Relaxed structures: InGaAl2Sb4

In InGaAl2Sb4, every In atom was replaced by B, Sc, La or Au. Each began in the structure of InGaAl2Sb4, and the atoms and the lattice relaxed within its symmetry.

InGaAl2Sb4 (Cm), relaxed in r2SCAN (VASP):
{"group": "Cm", "cell": {"a": 14.692, "b": 4.428, "c": 7.671, "beta": 99.97}, "sites": [["Al", "2a", 0.2483, 0, 0.7464], ["Al", "2a", 0.5, 0, 0.4996], ["Ga", "2a", 0.252, 0.5, 0.2543], ["In", "2a", 0.4995, 0.5, 0.9996], ["Sb", "2a", 0.0634, 0, 0.6751], ["Sb", "2a", 0.0685, 0.5, 0.2017], ["Sb", "2a", 0.3041, 0.5, 0.9358], ["Sb", "2a", 0.3143, 0, 0.4375]]}

InGaAl2Sb4 (Cm), relaxed in PBE (VASP):
{"group": "Cm", "cell": {"a": 14.837, "b": 4.473, "c": 7.749, "beta": 99.97}, "sites": [["Al", "2a", 0.2517, 0.5, 0.2538], ["Al", "2a", 0.4999, 0, 0.5001], ["Ga", "2a", 0.248, 0, 0.7453], ["In", "2a", 0.0006, 0, 0.0009], ["Sb", "2a", 0.1853, 0.5, 0.5615], ["Sb", "2a", 0.1961, 0, 0.065], ["Sb", "2a", 0.432, 0, 0.798], ["Sb", "2a", 0.4364, 0.5, 0.3253]]}

BGaAl2Sb4 (Cm), relaxed in PBE (VASP):
{"group": "Cm", "cell": {"a": 14.062, "b": 4.211, "c": 7.385, "beta": 99.63}, "sites": [["Al", "2a", 0.0012, 0.5, 0.4981], ["Al", "2a", 0.247, 0.5, 0.2394], ["B", "2a", 0.4998, 0.5, 0.0008], ["Ga", "2a", 0.2536, 0, 0.7663], ["Sb", "2a", 0.1665, 0, 0.0578], ["Sb", "2a", 0.1942, 0.5, 0.5659], ["Sb", "2a", 0.4408, 0.5, 0.2796], ["Sb", "2a", 0.4469, 0, 0.842]]}

ScGaAl2Sb4 (Cm), relaxed in PBE (VASP):
{"group": "Cm", "cell": {"a": 14.979, "b": 4.432, "c": 7.769, "beta": 99.36}, "sites": [["Al", "2a", 0.0011, 0.5, 0.4983], ["Al", "2a", 0.245, 0, 0.7431], ["Ga", "2a", 0.2543, 0.5, 0.2545], ["Sb", "2a", 0.0622, 0, 0.6784], ["Sb", "2a", 0.0715, 0.5, 0.2022], ["Sb", "2a", 0.3025, 0.5, 0.9312], ["Sb", "2a", 0.3164, 0, 0.4392], ["Sc", "2a", 0.4969, 0.5, 0.0031]]}

LaGaAl2Sb4 (Cm), relaxed in PBE (VASP):
{"group": "Cm", "cell": {"a": 15.469, "b": 4.53, "c": 7.13, "beta": 92.05}, "sites": [["Al", "2a", 0.0122, 0.5, 0.5152], ["Al", "2a", 0.2271, 0, 0.7144], ["Ga", "2a", 0.2643, 0.5, 0.2212], ["La", "2a", 0.464, 0.5, 0.1453], ["Sb", "2a", 0.0497, 0, 0.7158], ["Sb", "2a", 0.0977, 0.5, 0.1833], ["Sb", "2a", 0.3029, 0.5, 0.8516], ["Sb", "2a", 0.3322, 0, 0.4031]]}

AuGaAl2Sb4 (Cm), relaxed in PBE (VASP):
{"group": "Cm", "cell": {"a": 14.756, "b": 4.367, "c": 7.616, "beta": 100.25}, "sites": [["Al", "2a", 0.2492, 0, 0.7484], ["Al", "2a", 0.5, 0, 0.5017], ["Au", "2a", 0.4983, 0.5, 0.0022], ["Ga", "2a", 0.2507, 0.5, 0.2469], ["Sb", "2a", 0.0629, 0, 0.6892], ["Sb", "2a", 0.0641, 0.5, 0.188], ["Sb", "2a", 0.3115, 0.5, 0.9365], ["Sb", "2a", 0.3134, 0, 0.437]]}

LaGaAl2Sb4 (Cm), held on the lattice of InGaAl2Sb4, relaxed in r2SCAN (VASP):
{"group": "Cm", "cell": {"a": 14.689, "b": 4.431, "c": 7.667, "beta": 100.02}, "sites": [["Al", "2a", 0.0038, 0.5, 0.4939], ["Al", "2a", 0.244, 0, 0.7413], ["Ga", "2a", 0.2618, 0.5, 0.2703], ["La", "2a", 0.4901, 0.5, 0.9954], ["Sb", "2a", 0.0653, 0, 0.6523], ["Sb", "2a", 0.0842, 0.5, 0.2202], ["Sb", "2a", 0.2787, 0.5, 0.9309], ["Sb", "2a", 0.3221, 0, 0.4458]]}

LaGaAl2Sb4 (Cm), held on the lattice of InGaAl2Sb4, relaxed in PBE (VASP):
{"group": "Cm", "cell": {"a": 14.833, "b": 4.477, "c": 7.743, "beta": 100.03}, "sites": [["Al", "2a", 0.0042, 0.5, 0.4929], ["Al", "2a", 0.244, 0, 0.7416], ["Ga", "2a", 0.2619, 0.5, 0.2714], ["La", "2a", 0.4898, 0.5, 0.9947], ["Sb", "2a", 0.0652, 0, 0.6533], ["Sb", "2a", 0.0833, 0.5, 0.2175], ["Sb", "2a", 0.279, 0.5, 0.9311], ["Sb", "2a", 0.3225, 0, 0.4475]]}
